Relaxed structures: VO2

Films of VO2 with (100) faces were cut to different thicknesses. Each has the bulk's composition, and bare surfaces. The in-plane lattice was held at the bulk's, and all atoms relaxed.

The (100) surface of VO2 (P42/mnm), 4.6 Å film, spin-polarized, relaxed in PBE (VASP):
6
Lattice="4.5869 0 0 0 2.8441 0 0 0 17.1293" pbc="T T F"
O 1.568 1.422 6.466
V 2.057 0 7.475
O 3.255 1.422 8.229
O 0.961 0 8.901
V 4.351 1.422 9.654
O 3.862 0 10.663
